Tetragonal BaCoSi from first principles

The starting structure is a calculated one from the Open Quantum Materials Database.

How was it computed?
r2SCAN: meta-GGA DFT (our DFT code), gave the structure
HSE06: hybrid DFT (our DFT code), at the r2SCAN geometry
PBEsol: plane-wave DFT (our DFT code), relaxed for itself
MACE-MPA-0: machine-learned potential, relaxed for itself

Computing times, on virtual CPUs of a shared AMD EPYC server
Method | k-points | One run
r2SCAN (our DFT code) | 9×9×4 | 83 s on 2 CPUs
r2SCAN (VASP) | 9×9×4 | not given
PBEsol (our DFT code) | 9×9×4 | 77 s on 1 CPU
r2SCAN+rVV10 (our DFT code) | 9×9×4 | 79 s on 1 CPU
HSE06 (our DFT code) | 9×9×4 | 1.7 min on 8 CPUs
HSE03 (our DFT code) | 9×9×4 | 95 s on 8 CPUs
MACE-MPA-0 | n/a | under 1 s on 1 CPU
PBEsol+DMFT (w2dynamics) | 10×10×4 | not given
One run is the wall time to compute the 6-atom cell from scratch, at fixed geometry with those k-points, plus any analysis of its bands, orbitals and charges, which differs between methods. DMFT's k-points and times are for primitive cells, which can have fewer atoms, and one run covers its bands and all the iterations of its loop.

HSE06 tends to make a metal's bands too wide and its moments too large, so a GGA is often nearer to measurement. The density of states is a broadened average over interpolated bands, and can be 20% or more from the value at the Fermi level itself. The spins were started parallel, and another order may lie lower.

What does the calculation predict?
Property | r2SCAN | HSE06 | PBEsol | MACE-MPA-0
Formation energy (eV/atom) | −0.416 | n/a | −0.493 | −0.412
Spin moment per atom (μB) | 0.10 | 0.08 | 0.04 | n/a
Volume per atom (Å³) | 25.95 | n/a | 24.79 | 27.43
Bulk modulus (GPa) | n/a | n/a | 29 | 28
Density of states at E_F (states/eV per atom) | 0.49 | 0.41 | 0.72 | n/a
Shear modulus (GPa) | n/a | n/a | 17 | 16
Highest phonon at Γ (cm⁻¹) | n/a | n/a | 395 | 310

It has no band gap in r2SCAN. It has none in HSE06 or HSE03 either. Dynamical mean-field theory (PBEsol+DMFT in w2dynamics; U = 7.3 eV and J = 0.88 eV on Co d) describes the paramagnet at 600 K. Such results depend on U and J. The paramagnet is a Fermi liquid. It has a mass enhancement of 1.1 and no large unscreened d moment.

What is known of its stability?
At 0 K, PBEsol finds no imaginary vibration at the zone centre.

Where are the atoms?
The crystal is tetragonal (P4/nmm). Its primitive cell in POSCAR format:
BaCoSi
1.0
3.9301 0 0
0 3.9301 0
0 0 10.0802
Si Co Ba
2 2 2
Direct
0.5 0 0.8914
0 0.5 0.1086
0 0 0
0.5 0.5 0
0.5 0 0.2867
0 0.5 0.7133